Relaxed structures: V6Ni7

One point defect at a time was put into V6Ni7: V vacancy (14-fold site); Ni vacancy (6-fold site). The perfect cell has 52 atoms. Its lattice was held, and the atoms relaxed.

V6Ni7 (R-3m), spin-polarized, relaxed in r2SCAN:
{"group": "R-3m", "cell": {"a": 4.643, "c": 24.655}, "sites": [["Ni", "3a", 0, 0, 0], ["Ni", "18h", 0.001, 0.5005, 0.4121], ["V", "6c", 0, 0, 0.1658], ["V", "6c", 0, 0, 0.3502], ["V", "6c", 0, 0, 0.4549]]}

V6Ni7 (R-3m), spin-polarized, relaxed in PBEsol:
{"group": "R-3m", "cell": {"a": 4.614, "c": 24.467}, "sites": [["Ni", "3a", 0, 0, 0], ["Ni", "18h", 0.0015, 0.5008, 0.4118], ["V", "6c", 0, 0, 0.1668], ["V", "6c", 0, 0, 0.3493], ["V", "6c", 0, 0, 0.4553]]}

A neutral V vacancy (14-fold site) in V6Ni7 (R-3m), 52-atom cell, spin-polarized, relaxed in r2SCAN (doubtful):
{"group": "R-3m", "cell": {"a": 9.285, "c": 24.655}, "sites": [["Ni", "3a", 0, 0, 0], ["Ni", "9e", 0, 0.5, 0], ["Ni", "18h", 0.0828, 0.1657, 0.2557], ["Ni", "18h", 0.0839, 0.1677, 0.0781], ["Ni", "36i", 0.0003, 0.2475, 0.5854], ["V", "3b", 0, 0, 0.5], ["V", "6c", 0, 0, 0.1659], ["V", "6c", 0, 0, 0.3556], ["V", "18h", 0.0007, 0.5003, 0.5454], ["V", "18h", 0.0031, 0.5016, 0.3508], ["V", "18h", 0.0103, 0.5051, 0.8343]]}

A neutral V vacancy (14-fold site) in V6Ni7 (R-3m), 52-atom cell, spin-polarized, relaxed in PBEsol:
{"group": "R-3m", "cell": {"a": 9.227, "c": 24.467}, "sites": [["Ni", "3b", 0, 0, 0.5], ["Ni", "9d", 0, 0.5, 0.5], ["Ni", "18h", 0.0829, 0.1658, 0.7554], ["Ni", "18h", 0.0842, 0.1683, 0.578], ["Ni", "36i", 0.0005, 0.2475, 0.0863], ["V", "3a", 0, 0, 0], ["V", "6c", 0, 0, 0.145], ["V", "6c", 0, 0, 0.3332], ["V", "18h", 0.0008, 0.5004, 0.0447], ["V", "18h", 0.0038, 0.5019, 0.8503], ["V", "18h", 0.0055, 0.5027, 0.3335]]}

A neutral Ni vacancy (6-fold site) in V6Ni7 (R-3m), 52-atom cell, spin-polarized, relaxed in r2SCAN:
{"group": "R-3m", "cell": {"a": 9.285, "c": 24.655}, "sites": [["Ni", "9e", 0, 0.5, 0], ["Ni", "18h", 0.0827, 0.1655, 0.073], ["Ni", "18h", 0.0831, 0.1661, 0.2541], ["Ni", "36i", 0.0006, 0.2509, 0.5876], ["V", "6c", 0, 0, 0.1649], ["V", "6c", 0, 0, 0.3511], ["V", "6c", 0, 0, 0.455], ["V", "18h", 0.0013, 0.5006, 0.5452], ["V", "18h", 0.0035, 0.5017, 0.8323], ["V", "18h", 0.0077, 0.5038, 0.3502]]}

A neutral Ni vacancy (6-fold site) in V6Ni7 (R-3m), 52-atom cell, spin-polarized, relaxed in PBEsol:
{"group": "R-3m", "cell": {"a": 9.227, "c": 24.467}, "sites": [["Ni", "9e", 0, 0.5, 0], ["Ni", "18h", 0.0828, 0.1657, 0.2545], ["Ni", "18h", 0.0829, 0.1658, 0.0701], ["Ni", "36i", 0.0008, 0.2509, 0.5877], ["V", "6c", 0, 0, 0.1658], ["V", "6c", 0, 0, 0.35], ["V", "6c", 0, 0, 0.4555], ["V", "18h", 0.0033, 0.5017, 0.545], ["V", "18h", 0.0059, 0.503, 0.8312], ["V", "18h", 0.011, 0.5055, 0.3492]]}
